HfTiMoNi (P4mm)

HfTiMoNi was derived from HfTiMoPd (P4mm) by replacing Pd by Ni.

Method
The DFT code relaxed the cell in r2SCAN, with the DFT code's soft PAW datasets, plane waves to 500 eV, Gaussian smearing of 0.1 eV. A copy was also relaxed with the hybrid HSE06.

Computing times, on virtual CPUs of a shared AMD EPYC server
Method | k-points | One run
r2SCAN | 11×11×6 | 50 s on 1 CPU
r2SCAN+SOC | 11×11×6 | 85 s on 1 CPU
HSE06 | 9×9×5 | 73 s on 2 CPUs
One run is the wall time to compute the 4-atom cell from scratch, at fixed geometry with those k-points, plus any analysis of its bands, orbitals and charges, which differs between methods.

The properties listed below are for a state with no moment on Ni. The plasma energy is the unscreened one, from the bands' slopes on the Fermi surface, which was sampled on a fine grid of its own, and not on the k-mesh. It is not the plasmon's energy, which is shifted by transitions between bands. Among metals that have been measured, Drude fits to optical data mostly come within 10% of such values for simple and noble metals. They are up to about 40% lower for transition metals and their compounds, and lower still for strongly correlated ones. The mean over directions is a root mean square. Spin-orbit coupling can matter with Hf: in tests on metals with 5d elements, it lowered the plasma energy by 5% typically and 17% at most. The resistivity is only the part that phonons cause in a perfect, ordered crystal, by the Boltzmann equation with harmonic phonons and no thermal expansion. In tests, half of 74 compounds measured 1.1 to 2 times r2SCAN's value, or 1.2 to 2.1 times PBEsol's, in part from their defects. A quarter measured more, carbides often several times as much, and a few about a third less than was computed. Spin-orbit coupling is left out, and can matter with Hf: in tests with Ta, W, Re, Ir and Pt, leaving it out put the resistivity 4 to 36% low. The mean over directions is the inverse of the mean conductivity, and is near a polycrystal's value. HSE06 tends to make a metal's bands too wide and its moments too large, so a GGA is often nearer to measurement.

Properties
Property | r2SCAN | HSE06
Formation energy (eV/atom) | −0.241 | −0.215
Volume per atom (Å³) | 15.81 | 15.87
Resistivity from phonons at 300 K (mean over directions), in μΩ cm | 26.8 | n/a
Drude plasma energy (mean over directions), in eV | 4.63 | n/a

It has no band gap in r2SCAN. It has none in HSE06 either.

Stability
At 0 K, r2SCAN finds no imaginary vibration in a supercell of 128 atoms.

Structure
The crystal is tetragonal, P4mm (No. 99), with a = 3.196 Å, c = 6.193 Å. Its sites are Ti 1a (0, 0, 0.489); Mo 1b (1/2, 1/2, 0.258); Ni 1b (1/2, 1/2, 0.735); Hf 1a (0, 0, 0.985).